Relaxed structures: YbCu2

The amount of Au in YbCu2 was varied, by putting it in place of one Cu atom (site 2 of 2) in cells of 36 and 12 atoms. In each cell the atoms and the lattice relaxed.

YbCu2 (P63/mmc), relaxed in AM05 (VASP):
{"group": "P6_3/mmc", "cell": {"a": 5.039, "c": 8.424}, "sites": [["Cu", "2a", 0, 0, 0], ["Cu", "6h", 0.1665, 0.3331, 0.75], ["Yb", "4f", "1/3", "2/3", 0.0623]]}

Au substituting for Cu (site 2 of 2) in YbCu2 (P63/mmc), 4.17% Au, relaxed in r2SCAN (our DFT code):
{"group": "Amm2", "cell": {"a": 8.447, "b": 15.544, "c": 9.028}, "sites": [["Au", "2a", 0, 0, 0.1637], ["Cu", "2b", 0.5, 0, 0.5006], ["Cu", "4c", 0.2555, 0, 0.3396], ["Cu", "4d", 0, 0.0833, 0.4224], ["Cu", "4d", 0, 0.0862, 0.9075], ["Cu", "4d", 0, 0.1675, 0.6667], ["Cu", "4d", 0, 0.2496, 0.9151], ["Cu", "4e", 0.5, 0.0827, 0.2508], ["Cu", "4e", 0.5, 0.0844, 0.7511], ["Cu", "4e", 0.5, 0.1667, 0.9983], ["Cu", "4e", 0.5, 0.2492, 0.7508], ["Cu", "8f", 0.2509, 0.1671, 0.833], ["Yb", "4c", 0.1915, 0, 0.6675], ["Yb", "4c", 0.3111, 0, 0.9985], ["Yb", "8f", 0.1921, 0.1673, 0.1667], ["Yb", "8f", 0.31, 0.1667, 0.5001]]}

Au substituting for Cu (site 2 of 2) in YbCu2 (P63/mmc), 4.17% Au, relaxed in PBEsol (our DFT code):
{"group": "Amm2", "cell": {"a": 8.413, "b": 15.381, "c": 8.919}, "sites": [["Au", "2a", 0, 0, 0.1639], ["Cu", "2b", 0.5, 0, 0.5009], ["Cu", "4c", 0.2553, 0, 0.3393], ["Cu", "4d", 0, 0.0837, 0.4224], ["Cu", "4d", 0, 0.0857, 0.9078], ["Cu", "4d", 0, 0.1676, 0.6664], ["Cu", "4d", 0, 0.2497, 0.9155], ["Cu", "4e", 0.5, 0.083, 0.2505], ["Cu", "4e", 0.5, 0.0841, 0.7507], ["Cu", "4e", 0.5, 0.1667, 0.999], ["Cu", "4e", 0.5, 0.2495, 0.7505], ["Cu", "8f", 0.2509, 0.1671, 0.833], ["Yb", "4c", 0.1908, 0, 0.6671], ["Yb", "4c", 0.3118, 0, 0.9985], ["Yb", "8f", 0.1914, 0.1673, 0.1667], ["Yb", "8f", 0.3106, 0.1668, 0.5003]]}

Au substituting for Cu (site 2 of 2) in YbCu2 (P63/mmc), 12.5% Au, relaxed in r2SCAN (our DFT code) (doubtful):
12
Lattice="5.2173 0 0 -2.6087 4.561 0 0 0 8.4899" pbc="T T T"
Yb 0 3.045 0.471
Cu 1.276 0.723 2.122
Cu 3.942 0.723 2.122
Au 2.609 2.991 2.122
Yb 0 3.045 3.774
Cu 0 0.05 4.304
Yb 2.609 1.515 4.774
Cu 0 1.521 6.367
Cu -1.321 3.814 6.367
Cu 1.321 3.814 6.367
Yb 2.609 1.515 7.961
Cu 0 0.05 8.431

Au substituting for Cu (site 2 of 2) in YbCu2 (P63/mmc), 12.5% Au, relaxed in PBEsol (our DFT code):
12
Lattice="5.1535 0 0 -2.5767 4.5126 0 0 0 8.4603" pbc="T T T"
Yb 0 3.011 0.477
Cu 1.268 0.72 2.115
Cu 3.885 0.72 2.115
Au 2.577 2.966 2.115
Yb 0 3.011 3.754
Cu 0 0.046 4.287
Yb 2.577 1.498 4.761
Cu 0 1.51 6.345
Cu -1.298 3.769 6.345
Cu 1.298 3.769 6.345
Yb 2.577 1.498 7.929
Cu 0 0.046 8.404

Au substituting for Cu (site 2 of 2) in YbCu2 (P63/mmc), 12.5% Au, relaxed in AM05 (VASP):
12
Lattice="5.0356 0 0 -2.5178 4.5257 0 0 0 8.4407" pbc="T T T"
Yb 0 3.029 0.488
Cu 1.248 0.733 2.11
Cu 3.788 0.733 2.11
Au 2.518 2.982 2.11
Yb 0 3.029 3.732
Cu 0 0.047 4.277
Yb 2.518 1.493 4.76
Cu 0 1.511 6.331
Cu -1.261 3.765 6.331
Cu 1.261 3.765 6.331
Yb 2.518 1.493 7.902
Cu 0 0.047 8.384
